Relaxed structures: LaGaO3

In LaGaO3, one Ga atom in 8 was replaced by V or Mo. All runs used one cell of 40 atoms, in which the atoms and the lattice relaxed.

V substituting for Ga in LaGaO3 (R-3c), 1 in 8, spin-polarized, relaxed in r2SCAN:
{"group": "R-3", "cell": {"a": 11.081, "c": 13.34}, "sites": [["Ga", "3b", 0, 0, 0.5], ["Ga", "9d", 0, 0.5, 0.5], ["Ga", "9e", 0, 0.5, 0], ["La", "6c", 0, 0, 0.2488], ["La", "18f", 0.0017, 0.501, 0.2504], ["O", "18f", 0.0014, 0.7197, 0.7483], ["O", "18f", 0.0018, 0.7822, 0.2483], ["O", "18f", 0.0518, 0.8829, 0.9169], ["O", "18f", 0.0546, 0.1667, 0.4168], ["V", "3a", 0, 0, 0]]}

V substituting for Ga in LaGaO3 (R-3c), 1 in 8, spin-polarized, relaxed in PBEsol:
{"group": "R-3", "cell": {"a": 11.059, "c": 13.249}, "sites": [["Ga", "3b", 0, 0, 0.5], ["Ga", "9d", 0, 0.5, 0.5], ["Ga", "9e", 0, 0.5, 0], ["La", "6c", 0, 0, 0.248], ["La", "18f", 0.0013, 0.501, 0.2505], ["O", "18f", 0.0012, 0.7177, 0.7488], ["O", "18f", 0.0013, 0.7838, 0.2485], ["O", "18f", 0.0502, 0.882, 0.9175], ["O", "18f", 0.0522, 0.1669, 0.4168], ["V", "3a", 0, 0, 0]]}

Mo substituting for Ga in LaGaO3 (R-3c), 1 in 8, spin-polarized, relaxed in r2SCAN:
{"group": "R-3", "cell": {"a": 11.131, "c": 13.394}, "sites": [["Ga", "3b", 0, 0, 0.5], ["Ga", "9d", 0, 0.5, 0.5], ["Ga", "9e", 0, 0.5, 0], ["La", "6c", 0, 0, 0.2484], ["La", "18f", 0.0068, 0.5024, 0.251], ["Mo", "3a", 0, 0, 0], ["O", "18f", 0.0063, 0.786, 0.2442], ["O", "18f", 0.0064, 0.7214, 0.7427], ["O", "18f", 0.0454, 0.872, 0.9145], ["O", "18f", 0.0606, 0.167, 0.4172]]}

Mo substituting for Ga in LaGaO3 (R-3c), 1 in 8, spin-polarized, relaxed in PBEsol:
{"group": "R-3", "cell": {"a": 11.105, "c": 13.301}, "sites": [["Ga", "3b", 0, 0, 0.5], ["Ga", "9d", 0, 0.5, 0.5], ["Ga", "9e", 0, 0.5, 0], ["La", "6c", 0, 0, 0.2474], ["La", "18f", 0.0069, 0.5023, 0.2512], ["Mo", "3a", 0, 0, 0], ["O", "18f", 0.0062, 0.7876, 0.2439], ["O", "18f", 0.0068, 0.72, 0.7425], ["O", "18f", 0.0435, 0.871, 0.9151], ["O", "18f", 0.0589, 0.1672, 0.4172]]}
